Relaxed structures: Bi2O2Te

In Bi2O2Te, one Bi atom in 10 was replaced by Mn, In or Pt. All runs used one cell of 25 atoms, in which the atoms and the lattice relaxed.

Mn substituting for Bi in Bi2O2Te (I4/mmm), 1 in 10, spin-polarized, relaxed in r2SCAN:
{"group": "I4", "cell": {"a": 8.873, "c": 12.803}, "sites": [["Bi", "2a", 0, 0, 0.5519], ["Bi", "8c", 0.0999, 0.6902, 0.0455], ["Bi", "8c", 0.1061, 0.7036, 0.3503], ["Mn", "2a", 0, 0, 0.9235], ["O", "4b", 0, 0.5, 0.4461], ["O", "8c", 0.094, 0.1897, 0.9479], ["O", "8c", 0.1001, 0.2021, 0.4457], ["Te", "2a", 0, 0, 0.2062], ["Te", "8c", 0.1006, 0.7004, 0.6922]]}

Mn substituting for Bi in Bi2O2Te (I4/mmm), 1 in 10, spin-polarized, relaxed in PBEsol:
{"group": "I4", "cell": {"a": 8.82, "c": 12.618}, "sites": [["Bi", "2a", 0, 0, 0.5506], ["Bi", "8c", 0.1004, 0.6923, 0.0476], ["Bi", "8c", 0.1046, 0.7011, 0.3482], ["Mn", "2a", 0, 0, 0.9225], ["O", "4b", 0, 0.5, 0.4462], ["O", "8c", 0.0935, 0.1891, 0.9472], ["O", "8c", 0.1001, 0.201, 0.4458], ["Te", "2a", 0, 0, 0.202], ["Te", "8c", 0.1009, 0.6993, 0.6943]]}

In substituting for Bi in Bi2O2Te (I4/mmm), 1 in 10, relaxed in r2SCAN:
{"group": "I4", "cell": {"a": 8.871, "c": 12.745}, "sites": [["Bi", "2a", 0, 0, 0.548], ["Bi", "8c", 0.0997, 0.7034, 0.0416], ["Bi", "8c", 0.1013, 0.7002, 0.3511], ["In", "2a", 0, 0, 0.8565], ["O", "4b", 0, 0.5, 0.4507], ["O", "8c", 0.0979, 0.1961, 0.9477], ["O", "8c", 0.1028, 0.1993, 0.4506], ["Te", "2a", 0, 0, 0.2018], ["Te", "8c", 0.0984, 0.7081, 0.7071]]}

In substituting for Bi in Bi2O2Te (I4/mmm), 1 in 10, relaxed in PBEsol:
{"group": "I4", "cell": {"a": 8.823, "c": 12.586}, "sites": [["Bi", "2a", 0, 0, 0.5506], ["Bi", "8c", 0.0994, 0.703, 0.0446], ["Bi", "8c", 0.1009, 0.7004, 0.3505], ["In", "2a", 0, 0, 0.8563], ["O", "4b", 0, 0.5, 0.4503], ["O", "8c", 0.0981, 0.1962, 0.9476], ["O", "8c", 0.102, 0.1995, 0.4503], ["Te", "2a", 0, 0, 0.2006], ["Te", "8c", 0.0983, 0.7066, 0.705]]}

In substituting for Bi in Bi2O2Te (I4/mmm), 1 in 10, relaxed in HSE06:
{"group": "I4", "cell": {"a": 8.831, "c": 12.706}, "sites": [["Bi", "2a", 0, 0, 0.5479], ["Bi", "8c", 0.0997, 0.7031, 0.0413], ["Bi", "8c", 0.1016, 0.7004, 0.351], ["In", "2a", 0, 0, 0.8566], ["O", "4b", 0, 0.5, 0.4508], ["O", "8c", 0.0981, 0.1963, 0.948], ["O", "8c", 0.1032, 0.1995, 0.4505], ["Te", "2a", 0, 0, 0.2025], ["Te", "8c", 0.0985, 0.7087, 0.7072]]}

Pt substituting for Bi in Bi2O2Te (I4/mmm), 1 in 10, relaxed in r2SCAN:
{"group": "I4", "cell": {"a": 8.86, "c": 13.774}, "sites": [["Bi", "2a", 0, 0, 0.5254], ["Bi", "8c", 0.0983, 0.7081, 0.0412], ["Bi", "8c", 0.1095, 0.6913, 0.3659], ["O", "4b", 0, 0.5, 0.4514], ["O", "8c", 0.0987, 0.208, 0.4498], ["O", "8c", 0.1085, 0.2169, 0.9661], ["Pt", "2a", 0, 0, 0.7245], ["Te", "2a", 0, 0, 0.1939], ["Te", "8c", 0.0904, 0.7136, 0.7154]]}

Pt substituting for Bi in Bi2O2Te (I4/mmm), 1 in 10, relaxed in PBEsol:
{"group": "I4", "cell": {"a": 8.796, "c": 13.555}, "sites": [["Bi", "2a", 0, 0, 0.5258], ["Bi", "8c", 0.0979, 0.7068, 0.0433], ["Bi", "8c", 0.1103, 0.6916, 0.3632], ["O", "4b", 0, 0.5, 0.4524], ["O", "8c", 0.0989, 0.2087, 0.449], ["O", "8c", 0.1078, 0.2146, 0.9658], ["Pt", "2a", 0, 0, 0.727], ["Te", "2a", 0, 0, 0.1991], ["Te", "8c", 0.0933, 0.7133, 0.7144]]}

Pt substituting for Bi in Bi2O2Te (I4/mmm), 1 in 10, relaxed in HSE06:
{"group": "I4", "cell": {"a": 8.812, "c": 13.812}, "sites": [["Bi", "2a", 0, 0, 0.5254], ["Bi", "8c", 0.0983, 0.7083, 0.0413], ["Bi", "8c", 0.1086, 0.6914, 0.3666], ["O", "4b", 0, 0.5, 0.4506], ["O", "8c", 0.0977, 0.2072, 0.4497], ["O", "8c", 0.1096, 0.2182, 0.967], ["Pt", "2a", 0, 0, 0.7251], ["Te", "2a", 0, 0, 0.193], ["Te", "8c", 0.0896, 0.7138, 0.7143]]}
